Relaxed structures: Bi2InSb3Te9

Sheets with different numbers of layers were taken from layered Bi2InSb3Te9, stacked as in the bulk. Each sheet stands free in vacuum, and its atoms and in-plane lattice relaxed.

Bi2InSb3Te9 (Cm), relaxed in PBE+D3(BJ) (VASP):
{"group": "Cm", "cell": {"a": 20.087, "b": 4.314, "c": 13.989, "beta": 127.71}, "sites": [["Bi", "2a", 0.1345, 0, 0.4706], ["Bi", "2a", 0.2021, 0, 0.1993], ["In", "2a", 0.0307, 0.5, 0.8672], ["Sb", "2a", 0.3027, 0.5, 0.8001], ["Sb", "2a", 0.3666, 0.5, 0.5345], ["Sb", "2a", 0.4674, 0, 0.1322], ["Te", "2a", 0.0463, 0, 0.739], ["Te", "2a", 0.1162, 0.5, 0.6087], ["Te", "2a", 0.1657, 0.5, 0.3323], ["Te", "2a", 0.2152, 0.5, 0.0584], ["Te", "2a", 0.2822, 0, 0.929], ["Te", "2a", 0.3357, 0, 0.6681], ["Te", "2a", 0.3921, 0, 0.4085], ["Te", "2a", 0.4431, 0.5, 0.2571], ["Te", "2a", 0.4995, 0.5, 0.995]]}

A sheet of Bi2InSb3Te9 (Cm), 1 layer, relaxed in PBE+D3(BJ) (VASP):
15
Lattice="4.278 0 0 -2.139 11.1022 0 0 0 20.4849" pbc="T T F"
Te 2.139 6.245 6.473
Te 0 2.321 6.569
Te 0 9.863 6.567
Bi 0 4.948 8.236
Sb 2.139 1.191 8.291
Sb 2.139 8.624 8.258
Te 2.139 3.676 10.228
Te 0 7.446 10.234
Te 2.139 11.025 10.323
Sb 2.139 6.208 12.193
In 0 9.906 12.241
Bi 0 2.481 12.32
Te 2.139 8.653 13.789
Te 2.139 1.161 14.005
Te 0 5.071 13.955

A sheet of Bi2InSb3Te9 (Cm), 2 layers, relaxed in PBE+D3(BJ) (VASP):
30
Lattice="4.2953 0 0 -2.1476 11.1294 0 0 0 30.4403" pbc="T T F"
Te 2.148 6.275 6.447
Te 0 2.331 6.543
Te 0 9.888 6.559
Bi 0 4.966 8.19
Sb 2.148 8.655 8.243
Sb 2.148 1.207 8.263
Te 2.148 3.71 10.196
Te 0 7.45 10.22
Te 2.148 11.061 10.275
Sb 2.148 6.23 12.187
In 0 9.918 12.172
Bi 0 2.496 12.258
Te 2.148 8.695 13.755
Te 2.148 1.161 13.931
Te 0 5.059 13.954
Te 2.148 3.698 16.526
Te 0 7.591 16.484
Te 0 0.056 16.582
Bi 2.148 6.289 18.24
Sb 0 2.531 18.26
Sb 0 9.97 18.285
Te 0 5.007 20.218
Te 2.148 8.79 20.243
Te 2.148 1.274 20.281
In 0 0.117 22.208
Sb 0 7.54 22.192
Bi 2.148 3.812 22.305
Te 0 10.007 23.763
Te 2.148 6.403 23.943
Te 0 2.477 23.971
